Relaxed structures: AgZn3InS5

In AgZn3InS5, every S atom was replaced by O, Se or Te. Each began in the structure of AgZn3InS5, and the atoms and the lattice relaxed within its symmetry.

AgZn3InS5 (P1), relaxed in PBEsol:
20
Lattice="6.3861 0.001 -0.0011 0.0057 6.7328 0.0039 0.0078 3.3717 9.74" pbc="T T T"
Zn 3.187 2.298 0.059
S 5.507 2.353 0.131
In 3.192 5.641 1.928
S 2.318 3.297 2.005
Zn 6.336 3.358 2.042
S 5.66 5.573 2.074
S 5.525 2.21 3.89
S 2.316 6.826 3.887
Zn 6.374 6.767 3.934
Zn 3.185 2.239 3.951
S 2.328 3.24 5.817
Zn 0.031 3.312 5.76
S 5.695 5.539 5.784
Ag 3.206 5.568 5.876
Zn 3.19 9.005 7.712
S 5.51 9.067 7.658
In 6.387 6.773 7.808
S 2.468 6.806 7.932
S 2.507 3.461 9.614
Ag 0.024 3.38 9.73

AgZn3InO5 (P1), relaxed in r2SCAN:
20
Lattice="5.4245 0.0131 0.0049 0.0178 5.8292 0.0138 0.0219 2.9343 8.4616" pbc="T T T"
Zn 2.699 1.99 0.095
O 4.648 2.262 0.137
In 2.729 4.842 1.664
O 1.998 2.888 1.768
Zn 5.422 2.885 1.821
O 4.772 4.744 1.979
O 1.948 5.978 3.176
Zn 2.711 1.922 3.429
O 4.691 1.907 3.367
Zn 5.427 5.887 3.435
O 1.913 2.643 5.027
Zn 5.404 2.905 4.956
Ag 2.702 4.82 5.123
O 5.069 4.841 5.074
O 4.654 7.775 6.496
Zn 2.705 7.865 6.699
In 5.434 5.893 6.812
O 2.053 6.028 7.099
O 2.371 3.02 8.379
Ag 5.434 2.957 8.422

AgZn3InSe5 (P1), relaxed in r2SCAN:
20
Lattice="6.7534 0.0011 -0.0016 0.0061 7.1171 0.006 0.0077 3.5668 10.2968" pbc="T T T"
Zn 3.373 2.44 0.07
Se 5.828 2.489 0.129
In 3.374 5.97 2.035
Se 2.448 3.502 2.121
Zn 6.69 3.562 2.153
Se 5.973 5.899 2.2
Se 5.843 2.34 4.109
Se 2.451 7.214 4.101
Zn 3.366 2.367 4.171
Zn 6.739 7.153 4.168
Zn 0.04 3.493 6.088
Se 6.029 5.856 6.128
Se 2.468 3.42 6.152
Ag 3.389 5.883 6.208
Se 5.829 9.579 8.097
Zn 3.373 9.505 8.159
In 6.755 7.166 8.256
Se 2.6 7.188 8.386
Se 2.657 3.663 10.165
Ag 0.028 3.57 10.288

AgZn3InTe5 (P1), relaxed in r2SCAN:
20
Lattice="7.2702 -0.0013 -0.0028 0.004 7.6417 0.0031 0.0053 3.8249 11.0434" pbc="T T T"
Zn 3.634 2.611 0.062
Te 6.285 2.619 0.129
In 3.634 6.41 2.184
Te 2.633 3.749 2.267
Zn 7.196 3.825 2.294
Te 6.444 6.352 2.311
Te 6.293 2.514 4.413
Te 2.648 7.726 4.443
Zn 3.62 2.543 4.472
Zn 7.256 7.671 4.463
Zn 0.047 3.755 6.546
Te 2.673 3.718 6.608
Ag 3.648 6.319 6.65
Te 6.432 6.282 6.561
Te 6.283 10.301 8.726
In 7.272 7.689 8.846
Zn 3.63 10.194 8.76
Te 2.812 7.687 8.943
Te 2.799 3.922 10.903
Ag 0.025 3.833 11.039

AgZn3InSe5 (P1), held on the lattice of AgZn3InS5, relaxed in PBEsol:
20
Lattice="6.3861 0.001 -0.0011 0.0057 6.7328 0.0039 0.0078 3.3717 9.74" pbc="T T T"
Zn 3.259 2.424 0.036
Se 5.559 2.101 0.204
Ag 0.135 6.45 0.281
In 3.066 5.769 1.715
Se 2.272 3.373 1.937
Zn 6.306 3.241 2.082
Se 5.514 5.434 2.255
Se 2.226 6.952 3.752
Zn 3.178 2.358 3.869
Se 5.496 2.134 3.975
Zn 6.305 6.676 4.083
Se 2.375 3.436 5.736
Ag 3.238 5.793 5.67
Zn 0.081 3.197 5.825
Se 5.676 5.427 5.934
Zn 3.257 9.043 7.553
Se 2.539 6.852 7.833
Se 5.574 9.071 7.807
In 0.037 6.723 7.947
Se 2.464 3.616 9.362

AgZn3InSe5 (P1), held on the lattice of AgZn3InS5, relaxed in r2SCAN:
20
Lattice="6.4329 0.0023 -0.0007 0.0072 6.7881 0.0065 0.0093 3.403 9.8246" pbc="T T T"
Zn 3.242 2.369 0.072
Ag 0.062 6.659 0.111
Se 5.578 2.267 0.174
In 3.172 5.734 1.846
Se 2.314 3.353 2.004
Zn 6.377 3.346 2.082
Se 5.66 5.57 2.182
Zn 3.205 2.306 3.947
Se 2.3 6.932 3.86
Se 5.546 2.199 3.951
Zn 6.391 6.799 4.051
Zn 0.047 3.293 5.814
Se 2.364 3.354 5.828
Ag 3.232 5.722 5.849
Se 5.732 5.538 5.903
Zn 3.236 9.089 7.707
Se 5.576 9.158 7.772
In 0.013 6.815 7.94
Se 2.521 6.881 7.978
Se 2.522 3.557 9.581
